Relaxed structures: Ni3In

In Ni3In, one In atom in 6 was replaced by Ca, Y or Rh. All runs used one cell of 24 atoms, in which the atoms and the lattice relaxed.

Ca substituting for In in Ni3In (P63/mmc), 1 in 6, spin-polarized, relaxed in PBEsol:
{"group": "R32", "cell": {"a": 9.208, "c": 12.481}, "sites": [["Ca", "3a", 0, 0, 0], ["In", "6c", 0, 0, 0.3277], ["In", "9e", 0, 0.3386, 0.5], ["Ni", "9d", 0, 0.5051, 0], ["Ni", "9e", 0, 0.8323, 0.5], ["Ni", "18f", 0.0049, 0.8155, 0.1685], ["Ni", "18f", 0.0071, 0.5175, 0.332]]}

Y substituting for In in Ni3In (P63/mmc), 1 in 6, spin-polarized, relaxed in PBEsol:
{"group": "R32", "cell": {"a": 9.202, "c": 12.505}, "sites": [["In", "6c", 0, 0, 0.3285], ["In", "9e", 0, 0.338, 0.5], ["Ni", "9d", 0, 0.5051, 0], ["Ni", "9e", 0, 0.8318, 0.5], ["Ni", "18f", 0.0045, 0.8164, 0.1685], ["Ni", "18f", 0.0065, 0.5168, 0.332], ["Y", "3a", 0, 0, 0]]}

Rh substituting for In in Ni3In (P63/mmc), 1 in 6, spin-polarized, relaxed in PBEsol:
{"group": "R32", "cell": {"a": 9.019, "c": 12.535}, "sites": [["In", "6c", 0, 0, 0.3383], ["In", "9e", 0, 0.3313, 0.5], ["Ni", "9d", 0, 0.5128, 0], ["Ni", "9e", 0, 0.8146, 0.5], ["Ni", "18f", 0.0029, 0.8341, 0.8349], ["Ni", "18f", 0.0091, 0.513, 0.6661], ["Rh", "3a", 0, 0, 0]]}
